Relaxed structures: SnGeSi4

Biaxial strain was applied to SnGeSi4 in the (001) plane. Positive strain is tensile. Indices refer to the conventional cell of the ordered crystal (Imm2). On the tetragonal axes of the simpler crystal in which Si and Ge aren't told apart, (001) is of the type {001}. The atoms and the rest of the lattice relaxed, so that the only stress is the imposed one.

SnGeSi4 (Imm2), -0.75% biaxial strain in the (001) plane, relaxed in PBEsol (VASP):
{"group": "Imm2", "cell": {"a": 3.962, "b": 3.968, "c": 17.086}, "sites": [["Ge", "2b", 0, 0.5, 0.2449], ["Si", "2a", 0, 0, 0.1645], ["Si", "2a", 0, 0, 0.511], ["Si", "2a", 0, 0, 0.8247], ["Si", "2b", 0, 0.5, 0.5873], ["Sn", "2b", 0, 0.5, 0.9176]]}

SnGeSi4 (Imm2), -1.5% biaxial strain in the (001) plane, relaxed in PBEsol (VASP):
{"group": "Imm2", "cell": {"a": 3.932, "b": 3.938, "c": 17.19}, "sites": [["Ge", "2b", 0, 0.5, 0.245], ["Si", "2a", 0, 0, 0.1645], ["Si", "2a", 0, 0, 0.511], ["Si", "2a", 0, 0, 0.8247], ["Si", "2b", 0, 0.5, 0.5873], ["Sn", "2b", 0, 0.5, 0.9175]]}

SnGeSi4 (Imm2), -2.25% biaxial strain in the (001) plane, relaxed in PBEsol (VASP):
{"group": "Imm2", "cell": {"a": 3.902, "b": 3.908, "c": 17.292}, "sites": [["Ge", "2b", 0, 0.5, 0.245], ["Si", "2a", 0, 0, 0.1646], ["Si", "2a", 0, 0, 0.511], ["Si", "2a", 0, 0, 0.8247], ["Si", "2b", 0, 0.5, 0.5873], ["Sn", "2b", 0, 0.5, 0.9175]]}

SnGeSi4 (Imm2), -2.25% biaxial strain in the (001) plane, other dimensions held, relaxed in PBEsol (VASP):
{"group": "Imm2", "cell": {"a": 3.902, "b": 3.908, "c": 16.981}, "sites": [["Ge", "2a", 0, 0, 0.2449], ["Si", "2a", 0, 0, 0.5874], ["Si", "2b", 0, 0.5, 0.1645], ["Si", "2b", 0, 0.5, 0.5112], ["Si", "2b", 0, 0.5, 0.8245], ["Sn", "2a", 0, 0, 0.9175]]}
